Crystal record: Zr4SnS10 (C2/m)

This crystal was derived from Hf4SnS10 (C2/m; itself made from HfS2 by substitution) by replacing Hf by Zr.

r2SCAN+D3(BJ): meta-GGA DFT (VASP), gave the structure
HSE06+D3(BJ): hybrid DFT (VASP), at the r2SCAN+D3(BJ) geometry

Computing times, on virtual CPUs of a shared Intel Xeon server
Method | k-points | One run
r2SCAN+D3(BJ) (VASP) | 7×7×2 | not given
r2SCAN+D3(BJ) (GPAW) | 7×7×2 | 51 min on 8 CPUs
SCAN (VASP) | 7×7×2 | not given
revPBE0 (VASP) | 4×4×1 | not given
HSE06+D3(BJ) (VASP) | 4×4×1 | not given
One run is the wall time to compute the 15-atom cell from scratch, at fixed geometry with those k-points, plus any analysis of its bands, orbitals and charges, which differs between methods.

The formation energy's elemental references include the S8 molecule.

data_Zr4SnS10
_symmetry_space_group_name_H-M 'C2/m'
_symmetry_Int_Tables_number 12
_cell_length_a 13.319
_cell_length_b 3.664
_cell_length_c 14.078
_cell_angle_alpha 90
_cell_angle_beta 93.49
_cell_angle_gamma 90
loop_
_atom_site_label
_atom_site_fract_x
_atom_site_fract_y
_atom_site_fract_z
S1 0.3314 0 0.0823
S2 0.0667 0 0.1137
S3 0.462 0 0.3157
S4 0.2744 0 0.719
S5 0.1305 0 0.4796
Sn1 0 0.5 0.5
Zr1 0.0917 0 0.2936
Zr2 0.7005 0 0.1004

At 0 K, the machine-learned potential PET-OMAD-S+D3(BJ) finds no imaginary vibration in a supercell of 60 atoms.

Property | Method and value
Band gap (eV) | r2SCAN+D3(BJ) gives 1.04, HSE06+D3(BJ) gives 1.54
Formation energy (eV/atom) | r2SCAN+D3(BJ) gives −1.587
Volume per atom (Å³) | r2SCAN+D3(BJ) gives 22.86
Harmonic-mean electron mass (m_e) | r2SCAN+D3(BJ) gives 0.641

In r2SCAN+D3(BJ) the gap is indirect; the valence edge is mainly S p; the conduction edge is mainly Zr d and S p. revPBE0 typically makes a semiconductor's gap 0.6 eV too wide. The hybrid revPBE0 in the program VASP disagrees on the band gap, giving 2.26 eV. The machine-learned potential PET-OMAD-S+D3(BJ) disagrees on the volume per atom, giving 20.65 Å³.